Relaxed structures: RhPd2

Films of RhPd2 with (0001) faces were cut to different thicknesses. Each has the bulk's composition, and bare surfaces. Indices refer to the conventional cell of the ordered crystal (P-3m1). On the cubic axes of the simpler crystal in which Rh and Pd aren't told apart, (0001) is of the type {111}. The in-plane lattice was held at the bulk's, and all atoms relaxed.

RhPd2 (P-3m1), relaxed in PBE (GPAW):
{"group": "P-3m1", "cell": {"a": 2.765, "c": 6.744}, "sites": [["Pd", "2d", "1/3", "2/3", 0.3299], ["Rh", "1a", 0, 0, 0]]}

RhPd2 (P-3m1), relaxed in PBEsol (our DFT code):
{"group": "P-3m1", "cell": {"a": 2.722, "c": 6.636}, "sites": [["Pd", "2d", "1/3", "2/3", 0.33], ["Rh", "1a", 0, 0, 0]]}

RhPd2 (P-3m1), relaxed in LDA (SIESTA):
{"group": "P-3m1", "cell": {"a": 2.698, "c": 6.579}, "sites": [["Pd", "2d", "1/3", "2/3", 0.3305], ["Rh", "1a", 0, 0, 0]]}

The (0001) surface of RhPd2 (P-3m1), 6.7 Å film, relaxed in PBE (GPAW):
3
Lattice="2.7653 0 0 -1.3827 2.3948 0 0 0 17.4424" pbc="T T F"
Pd 0 1.597 6.509
Rh 0 0 8.721
Pd 1.383 0.798 10.934

The (0001) surface of RhPd2 (P-3m1), 6.7 Å film, relaxed in PBEsol (our DFT code):
3
Lattice="2.7218 0 0 -1.3609 2.3571 0 0 0 17.4424" pbc="T T F"
Pd 0 1.571 6.544
Rh 0 0 8.721
Pd 1.361 0.786 10.898

The (0001) surface of RhPd2 (P-3m1), 6.7 Å film, relaxed in LDA (SIESTA):
3
Lattice="2.6973 0 0 -1.3487 2.3359 0 0 0 17.4424" pbc="T T F"
Pd 0 1.557 6.561
Rh 0 0 8.721
Pd 1.349 0.779 10.881

The (0001) surface of RhPd2 (P-3m1), 13.5 Å film, relaxed in PBE (GPAW):
6
Lattice="2.7653 0 0 -1.3827 2.3948 0 0 0 24.1841" pbc="T T F"
Pd 0 1.597 6.495
Rh 0 0 8.729
Pd 1.383 0.798 10.942
Pd 0 1.597 13.242
Rh 0 0 15.455
Pd 1.383 0.798 17.689

The (0001) surface of RhPd2 (P-3m1), 13.5 Å film, relaxed in PBEsol (our DFT code):
6
Lattice="2.7218 0 0 -1.3609 2.3571 0 0 0 24.1841" pbc="T T F"
Pd 0 1.571 6.589
Rh 0 0 8.785
Pd 1.361 0.786 10.962
Pd 0 1.571 13.222
Rh 0 0 15.399
Pd 1.361 0.786 17.595

The (0001) surface of RhPd2 (P-3m1), 13.5 Å film, relaxed in LDA (SIESTA):
6
Lattice="2.6973 0 0 -1.3487 2.3359 0 0 0 24.1841" pbc="T T F"
Pd 0 1.557 6.634
Rh 0 0 8.813
Pd 1.349 0.779 10.976
Pd 0 1.557 13.209
Rh 0 0 15.372
Pd 1.349 0.779 17.55

The (0001) surface of RhPd2 (P-3m1), 20.2 Å film, relaxed in PBE (GPAW):
9
Lattice="2.7653 0 0 -1.3827 2.3948 0 0 0 30.9258" pbc="T T F"
Pd 0 1.597 6.489
Rh 0 0 8.723
Pd 1.383 0.798 10.936
Pd 0 1.597 13.234
Rh 0 0 15.463
Pd 1.383 0.798 17.692
Pd 0 1.597 19.99
Rh 0 0 22.203
Pd 1.383 0.798 24.437

The (0001) surface of RhPd2 (P-3m1), 20.2 Å film, relaxed in PBEsol (our DFT code):
9
Lattice="2.7218 0 0 -1.3609 2.3571 0 0 0 30.9258" pbc="T T F"
Pd 0 1.571 6.64
Rh 0 0 8.836
Pd 1.361 0.786 11.013
Pd 0 1.571 13.272
Rh 0 0 15.463
Pd 1.361 0.786 17.654
Pd 0 1.571 19.913
Rh 0 0 22.09
Pd 1.361 0.786 24.286

The (0001) surface of RhPd2 (P-3m1), 20.2 Å film, relaxed in LDA (SIESTA):
9
Lattice="2.6973 0 0 -1.3487 2.3359 0 0 0 30.9258" pbc="T T F"
Pd 0 1.557 6.713
Rh 0 0 8.891
Pd 1.349 0.779 11.054
Pd 0 1.557 13.286
Rh 0 0 15.463
Pd 1.349 0.779 17.64
Pd 0 1.557 19.872
Rh 0 0 22.035
Pd 1.349 0.779 24.212
